Relaxed structures from a DFT study of La on Mg's site in MgF2 (P42/mnm)

They can include metastable forms and reference structures, such as a clean host or a free molecule. Learned potentials proposed many of the starting structures, and made any amorphous part.

A periodic cell (F52LaMg25, charge -3, net moment 2 μB), relaxed in DD-RSH-CAM:
78
Lattice="9.2388 0 -3.0447 0 4.6194 -9.1341 4.6194 9.2388 0" pbc="T T T"
Mg 6.782 6.974 -10.647
F 10.149 8.35 -10.599
F 8.363 10.152 -10.627
Mg 11.512 11.554 -10.613
F 9.826 12.639 -10.434
F 8.356 5.822 -10.135
F 3.75 11.395 -9.207
Mg 4.555 4.639 -9.14
F 5.939 6.078 -9.059
F 1.491 6.171 -9.125
F 3.209 7.96 -9.124
F 7.78 7.955 -9.052
Mg 9.225 9.245 -9.103
Mg 4.477 9.533 -9.135
F 6.113 10.716 -9.075
F 7.693 12.558 -9.055
F 10.637 10.603 -9.044
F 12.448 12.454 -8.955
Mg 9.23 4.626 -8.95
F 12.975 10.118 -7.666
F 5.461 3.734 -7.63
F 3.691 5.567 -7.613
Mg 2.333 6.992 -7.611
Mg 6.884 6.996 -7.631
F 10.127 8.294 -7.636
F 5.486 8.4 -7.609
F 8.35 10.174 -7.594
Mg 11.531 11.544 -7.557
Mg 6.937 11.564 -7.55
F 8.339 5.573 -7.485
F 3.571 10.022 -7.372
F 0.905 3.625 -7.272
F 10.662 5.934 -6.151
F 3.253 3.199 -6.06
F 7.776 3.295 -6.128
Mg 4.609 4.686 -6.14
F 1.467 5.997 -6.066
F 5.997 6.105 -6.128
F 3.244 7.768 -6.062
F 7.74 7.881 -6.136
Mg 4.641 9.182 -6.076
Mg 9.22 9.2 -6.102
F 6.075 10.58 -6.053
F 10.585 10.646 -6.133
Mg 9.234 4.579 -6.043
F 8.413 1.196 -5.04
F 5.663 3.882 -4.823
F 9.9 7.975 -4.817
Mg 2.374 2.238 -4.561
F 10.145 3.695 -4.555
F 3.736 5.472 -4.608
F 8.353 5.502 -4.561
Mg 2.334 6.849 -4.569
Mg 6.977 6.913 -4.567
Mg 11.593 6.87 -4.609
F 5.562 8.297 -4.612
F 8.397 10.107 -4.608
Mg 6.802 2.258 -4.493
F 0.905 3.667 -4.486
F 3.256 7.789 -3.193
Mg 4.656 9.22 -3.162
F 1.489 1.343 -3.085
F 3.135 3.204 -3.096
Mg 4.78 4.37 -3.064
F 6.11 5.93 -3.073
F 7.892 7.769 -3.072
Mg 9.757 9.01 -3.081
F 5.5 2.519 -2.992
F 7.897 3.249 -3.004
Mg 9.25 4.605 -3.023
F 10.638 5.932 -3.036
La 13.337 9.183 -3.025
F 3.628 5.32 -1.837
F 5.561 8.234 -1.788
F 3.728 0.942 -1.464
Mg 2.369 2.321 -1.538
Mg 6.979 6.94 -1.542
F 5.624 3.982 -1.22

A periodic cell (F52LaMg25, net moment 1 μB), relaxed in DD-RSH-CAM:
78
Lattice="9.2388 0 -3.0447 0 4.6194 -9.1341 4.6194 9.2388 0" pbc="T T T"
Mg 6.876 6.946 -10.612
F 10.138 8.318 -10.618
F 8.327 10.108 -10.627
Mg 11.426 11.443 -10.603
F 10.107 12.929 -10.627
F 8.229 5.604 -10.231
Mg 4.606 4.641 -9.12
F 5.939 6.08 -9.093
F 10.67 6.051 -9.116
F 1.642 6.218 -9.125
F 3.293 7.932 -9.129
F 7.767 7.882 -9.093
Mg 9.208 9.197 -9.1
Mg 4.654 9.293 -9.148
F 10.59 10.601 -9.089
F 6.039 10.669 -9.13
F 12.396 12.425 -9.123
F 7.825 12.474 -9.127
La 4.621 13.849 -9.128
Mg 9.223 4.616 -8.93
F 12.956 10.168 -7.713
F 5.5 3.725 -7.62
F 3.72 5.544 -7.579
Mg 6.908 6.934 -7.593
Mg 11.543 6.927 -7.604
Mg 2.414 7.031 -7.562
F 10.124 8.313 -7.591
F 5.527 8.364 -7.624
F 8.325 10.126 -7.601
F 3.707 10.158 -7.617
Mg 6.975 11.538 -7.573
Mg 11.514 11.547 -7.602
F 8.312 5.53 -7.496
F 0.994 3.63 -7.173
F 7.755 3.26 -6.1
Mg 4.627 4.621 -6.083
F 6.018 6.025 -6.082
F 10.611 5.974 -6.112
F 7.829 7.829 -6.082
F 3.239 7.878 -6.051
Mg 9.222 9.231 -6.08
Mg 4.649 9.27 -6.14
F 6.093 10.596 -6.058
F 10.559 10.678 -6.112
F 3.285 3.176 -6.047
Mg 9.199 4.584 -6.022
F 12.854 10.222 -4.979
F 5.537 8.325 -4.663
Mg 2.335 2.305 -4.554
Mg 6.873 2.316 -4.589
F 5.523 3.728 -4.559
F 3.724 5.539 -4.57
Mg 11.436 6.822 -4.602
Mg 6.941 6.918 -4.574
F 10.128 8.308 -4.581
F 0.895 3.686 -4.45
F 10.142 3.695 -4.544
F 8.322 5.489 -4.536
F 8.348 10.127 -4.541
Mg 4.62 9.24 -3.229
F 3.259 3.253 -3.07
Mg 4.641 4.657 -3.06
F 6.082 5.975 -3.07
F 7.904 7.773 -3.07
F 1.454 1.425 -3.035
F 6.02 1.38 -3.034
F 7.808 3.19 -3.03
Mg 9.198 4.563 -3.013
F 10.557 5.925 -3.032
F 12.206 7.631 -3.036
F 3.18 7.799 -3.047
Mg 9.24 9.211 -3.04
F 5.62 8.247 -1.938
Mg 2.423 2.409 -1.555
F 3.742 0.924 -1.535
F 5.522 3.745 -1.535
F 3.71 5.535 -1.544
Mg 6.973 6.907 -1.546

A periodic cell (F52LaMg25, charge -3, net moment 2 μB), relaxed in HSE06:
78
Lattice="9.2388 0 -3.0447 0 4.6194 -9.1341 4.6194 9.2388 0" pbc="T T T"
Mg 6.764 6.936 -10.666
F 10.145 8.318 -10.603
F 8.365 10.158 -10.639
Mg 11.505 11.576 -10.633
F 9.797 12.596 -10.447
F 8.407 5.867 -10.156
F 3.796 11.471 -9.168
Mg 4.56 4.626 -9.148
F 5.944 6.047 -9.062
F 1.498 6.119 -9.122
F 3.216 7.932 -9.133
F 7.766 7.971 -9.063
Mg 9.224 9.24 -9.108
Mg 4.48 9.524 -9.136
F 6.136 10.672 -9.084
F 7.671 12.585 -9.052
Mg 9.238 4.633 -8.954
F 10.64 10.586 -9.047
F 12.447 12.474 -8.998
F 12.976 10.141 -7.665
F 5.465 3.709 -7.632
F 3.703 5.57 -7.613
Mg 2.337 6.979 -7.601
Mg 6.886 6.997 -7.641
F 10.132 8.267 -7.634
F 5.47 8.391 -7.639
F 8.365 10.195 -7.593
Mg 11.534 11.544 -7.572
Mg 6.936 11.562 -7.559
F 8.342 5.593 -7.487
F 3.545 10.01 -7.388
F 0.898 3.627 -7.299
F 3.256 3.216 -6.057
F 7.769 3.312 -6.146
Mg 4.622 4.683 -6.132
F 10.662 5.919 -6.142
F 1.496 5.957 -6.056
F 5.995 6.104 -6.129
F 7.722 7.917 -6.147
Mg 4.639 9.184 -6.083
Mg 9.228 9.195 -6.096
F 6.071 10.573 -6.062
F 10.594 10.626 -6.137
Mg 9.238 4.572 -6.035
F 3.255 7.767 -6.046
F 8.461 1.245 -5.011
F 5.688 3.882 -4.792
F 9.871 7.948 -4.792
Mg 2.378 2.241 -4.561
F 3.757 5.48 -4.577
F 8.348 5.507 -4.553
Mg 6.988 6.929 -4.568
Mg 11.578 6.905 -4.579
F 5.554 8.289 -4.61
F 8.411 10.126 -4.599
Mg 6.79 2.233 -4.496
F 0.897 3.637 -4.495
F 10.136 3.659 -4.544
Mg 2.339 6.849 -4.549
F 3.253 7.818 -3.159
Mg 4.661 9.228 -3.154
F 1.508 1.319 -3.087
F 3.106 3.257 -3.096
Mg 4.766 4.389 -3.063
F 6.097 5.947 -3.065
F 7.866 7.819 -3.071
Mg 9.777 9.101 -3.065
F 5.413 2.412 -3.014
F 7.864 3.231 -3.011
Mg 9.243 4.592 -3.022
F 10.665 5.905 -3.042
La 13.319 9.223 -3.009
F 3.623 5.351 -1.798
F 5.549 8.247 -1.752
F 3.749 0.933 -1.497
Mg 2.374 2.307 -1.547
Mg 6.989 6.956 -1.538
F 5.618 3.95 -1.265

A periodic cell (F52LaMg25, charge +1), relaxed in HSE06:
78
Lattice="9.2388 0 -3.0447 0 4.6194 -9.1341 4.6194 9.2388 0" pbc="T T T"
F 10.173 8.326 -10.653
Mg 6.895 6.949 -10.64
F 8.333 10.089 -10.612
Mg 11.409 11.468 -10.616
F 10.055 12.905 -10.618
F 8.315 5.544 -10.488
Mg 4.634 9.321 -9.169
F 12.401 12.485 -9.167
Mg 4.593 4.668 -9.136
F 5.983 6.053 -9.131
F 10.646 6.052 -9.149
F 1.548 6.208 -9.141
F 7.835 7.826 -9.133
F 3.292 7.92 -9.144
Mg 9.267 9.157 -9.117
F 10.601 10.601 -9.096
F 5.904 10.886 -9.149
F 7.645 12.602 -9.143
La 4.822 13.634 -9.143
Mg 9.209 4.655 -8.95
F 5.561 8.413 -7.677
F 8.342 10.115 -7.656
F 12.953 10.212 -7.72
F 5.473 3.706 -7.649
F 3.698 5.554 -7.601
Mg 2.411 7.04 -7.577
Mg 6.907 6.958 -7.613
F 10.155 8.303 -7.592
F 3.706 10.208 -7.639
Mg 11.517 11.573 -7.626
F 8.287 5.543 -7.528
Mg 7.039 11.497 -7.541
F 1.027 3.614 -7.194
Mg 4.649 9.28 -6.158
F 3.31 3.179 -6.055
F 7.797 3.227 -6.105
Mg 4.637 4.63 -6.092
F 6.005 6.038 -6.116
F 10.614 5.98 -6.142
F 3.248 7.896 -6.064
F 7.836 7.852 -6.108
Mg 9.239 9.233 -6.089
F 6.105 10.586 -6.069
F 10.614 10.646 -6.116
Mg 9.206 4.594 -6.045
F 12.937 10.163 -4.758
F 5.535 8.331 -4.667
Mg 2.334 2.314 -4.555
Mg 6.889 2.311 -4.596
F 5.548 3.724 -4.568
F 10.163 3.712 -4.566
F 8.313 5.494 -4.552
F 3.729 5.554 -4.587
Mg 11.42 6.842 -4.619
Mg 2.325 6.93 -4.571
Mg 6.941 6.93 -4.607
F 10.134 8.315 -4.592
F 8.355 10.153 -4.553
F 0.898 3.688 -4.488
Mg 4.598 9.277 -3.25
F 3.267 3.266 -3.081
Mg 4.643 4.664 -3.076
F 6.092 5.969 -3.089
F 7.927 7.782 -3.099
Mg 9.251 9.229 -3.056
F 6.078 1.347 -3.038
F 1.423 1.423 -3.029
F 7.873 3.125 -3.049
Mg 9.212 4.559 -3.041
F 10.567 5.95 -3.047
F 12.206 7.743 -3.045
F 3.2 7.845 -3.036
F 5.656 8.235 -1.957
Mg 2.41 2.427 -1.57
F 3.711 5.58 -1.555
Mg 7.038 6.867 -1.615
F 3.721 0.946 -1.549
F 5.564 3.784 -1.532

A periodic cell (F52LaMg25, charge +1), relaxed in DD-RSH-CAM:
78
Lattice="9.2388 0 -3.0447 0 4.6194 -9.1341 4.6194 9.2388 0" pbc="T T T"
Mg 6.892 6.956 -10.633
F 10.162 8.33 -10.648
F 8.333 10.09 -10.622
Mg 11.408 11.462 -10.618
F 10.063 12.919 -10.623
F 8.315 5.545 -10.461
Mg 4.629 9.317 -9.167
F 12.399 12.465 -9.16
La 4.8 13.665 -9.151
Mg 4.6 4.671 -9.136
F 5.99 6.062 -9.129
F 10.659 6.056 -9.145
F 1.574 6.214 -9.141
F 7.823 7.833 -9.129
F 3.287 7.923 -9.145
Mg 9.258 9.167 -9.118
F 10.6 10.61 -9.101
F 5.912 10.881 -9.148
F 7.65 12.586 -9.142
Mg 9.217 4.647 -8.944
F 5.551 8.414 -7.672
F 12.956 10.193 -7.716
F 5.474 3.717 -7.647
F 3.711 5.556 -7.604
Mg 2.413 7.044 -7.578
Mg 6.911 6.956 -7.612
F 10.147 8.313 -7.599
F 8.345 10.116 -7.645
F 3.706 10.19 -7.635
Mg 11.516 11.568 -7.626
F 8.3 5.535 -7.53
Mg 7.035 11.498 -7.536
F 1.02 3.621 -7.205
Mg 4.649 9.278 -6.157
F 3.298 3.18 -6.056
F 7.791 3.224 -6.108
Mg 4.635 4.634 -6.094
F 6.016 6.042 -6.114
F 10.616 5.99 -6.135
F 7.834 7.842 -6.107
F 3.245 7.886 -6.069
Mg 9.243 9.228 -6.088
F 6.102 10.6 -6.068
F 10.615 10.653 -6.117
Mg 9.208 4.593 -6.044
F 12.935 10.165 -4.784
F 5.533 8.339 -4.669
Mg 2.34 2.313 -4.555
Mg 6.885 2.32 -4.605
F 5.539 3.731 -4.57
F 10.158 3.713 -4.566
F 3.732 5.548 -4.586
F 8.32 5.485 -4.553
Mg 11.42 6.837 -4.617
Mg 2.321 6.931 -4.572
Mg 6.943 6.928 -4.607
F 10.131 8.316 -4.589
F 8.365 10.145 -4.555
F 0.897 3.699 -4.485
Mg 4.606 9.269 -3.253
F 3.265 3.258 -3.078
Mg 4.642 4.664 -3.076
F 6.09 5.979 -3.092
F 7.914 7.781 -3.098
Mg 9.249 9.228 -3.056
F 1.437 1.429 -3.035
F 6.087 1.356 -3.04
F 7.866 3.123 -3.048
Mg 9.215 4.559 -3.042
F 10.563 5.951 -3.046
F 12.213 7.705 -3.045
F 3.193 7.832 -3.043
F 5.646 8.241 -1.947
Mg 2.415 2.428 -1.568
F 3.71 5.565 -1.554
Mg 7.03 6.868 -1.619
F 3.733 0.943 -1.548
F 5.553 3.787 -1.533
